Computed properties of Ga4SiO4 (I-4)

Ga4SiO4 was derived from B4CO4 (I-4) by replacing B by Ga, then replacing C by Si.

Structure relaxed by r2SCAN in our DFT code. Also run on that structure: the hybrid HSE06 (VASP) and the hybrid DD-PBE0+SOC (our DFT code). Relaxed separately: PBEsol (our DFT code).

Computing times, on virtual CPUs of a shared AMD EPYC server
Method | k-points | One run
r2SCAN (our DFT code) | 6×6×6 | 58 s on 1 CPU
PBEsol (our DFT code) | 6×6×6 | 46 s on 1 CPU
SCAN+rVV10 (VASP) | 6×6×6 | not given
HSE06 (VASP) | 3×3×3 | not given
DD-PBE0+SOC (our DFT code) | 3×3×3 | 2.4 min on 2 CPUs
One run is the wall time to compute the 9-atom cell from scratch, at fixed geometry with those k-points, plus any analysis of its bands, orbitals and charges, which differs between methods. One run of DD-PBE0+SOC (our DFT code) leaves out the run for its permittivity.

DD-PBE0 is a dielectric-dependent global hybrid on PBE, whose share of exact exchange is 1/ε∞. By the cell's electronic permittivity in r2SCAN, 1/ε∞ is 19.1%.

{"space_group": "I-4 (No. 82)", "abc_angstrom": [7.431, 7.431, 5.049], "angles": [90, 90, 90], "sites": [["Ga", "8g", 0.3743, 0.2965, 0.2108], ["Si", "2a", 0, 0, 0], ["O", "8g", 0.2728, 0.1119, 0.4279]]}

Ga has 3 O at 1.91 to 1.97 and 1 Si at 2.30 Å.

Property | Method and value
Band gap (eV) | r2SCAN gives 1.56, HSE06 gives 2.18, PBEsol gives 1.05, DD-PBE0+SOC gives 2.43
Formation energy (eV/atom) | r2SCAN gives −1.329, PBEsol gives −1.236
Volume per atom (Å³) | r2SCAN gives 15.49, PBEsol gives 15.55
Mean static permittivity | r2SCAN gives 9.4, PBEsol gives 10.5
Bulk modulus (GPa) | PBEsol gives 80
Harmonic-mean electron mass (m_e) | r2SCAN gives 0.206, PBEsol gives 0.174
Harmonic-mean hole mass (m_e) | r2SCAN gives 2.33, PBEsol gives 2.23
Long-wavelength refractive index | r2SCAN gives 2.29, PBEsol gives 2.45
Shear modulus (GPa) | PBEsol gives 34
Debye temperature from elasticity (K) | PBEsol gives 372

In r2SCAN the gap is indirect; the valence edge is mainly Si p and O p; the conduction edge is mainly Ga s and Ga p. The tight-binding model GFN1-xTB disagrees on the volume per atom, giving 17.41 Å³.

At 0 K, r2SCAN finds no imaginary vibration at the zone centre.